Orthorhombic PtSi4 from first principles

This crystal was built from PtSn4 (Ccce) by replacing Sn by Si.

How was it computed?
Structure relaxed by PBEsol in the program GPAW. Relaxed separately: the machine-learned potential SevenNet-l3i5, r2SCAN (VASP) and MS-B86bl (VASP).

Computing times, on virtual CPUs of a shared Intel Xeon server
Method | k-points | One run
PBEsol (GPAW) | 6×6×5 | 2.3 min on 2 CPUs
r2SCAN (VASP) | 6×6×5 | not given
MS-B86bl (VASP) | 6×6×5 | not given
HSE06 (VASP) | 6×6×6 | not given
SevenNet-l3i5 | n/a | under 1 s on 1 CPU
One run is the wall time to compute the 10-atom cell from scratch, at fixed geometry with those k-points, plus any analysis of its bands, orbitals and charges, which differs between methods. HSE06 (VASP) takes its exact exchange from every second k-point along each axis.

MS-B86bl is a meta-GGA “made simple”, meant for molecules on metals. The density of states is a broadened average over interpolated bands, and can be 20% or more from the value at the Fermi level itself.

Where are the atoms?
The crystal is orthorhombic, Ccce (No. 68, origin choice 1), with a = 5.565 Å, b = 9.790 Å, c = 5.570 Å. Its sites are Si 16i (0.158, 0.137, 0.156); Pt 4b (0, 0, 1/2).

What is known of its stability?
At 0 K, SevenNet-l3i5 finds no imaginary vibration in a supercell of 80 atoms.

What does the calculation predict?
Property | Method and value
Formation energy (eV/atom) | PBEsol gives −0.237, SevenNet-l3i5 gives −0.126, r2SCAN gives −0.081, MS-B86bl gives −0.166
Volume per atom (Å³) | PBEsol gives 15.17, SevenNet-l3i5 gives 15.75, r2SCAN gives 15.29, MS-B86bl gives 15.10
Bulk modulus (GPa) | SevenNet-l3i5 gives 118
Density of states at E_F (states/eV per atom) | PBEsol gives 0.12, r2SCAN gives 0.08, MS-B86bl gives 0.09

It has no band gap in PBEsol, and the states at the Fermi level are mainly Si p and Pt d. It has none in HSE06 either.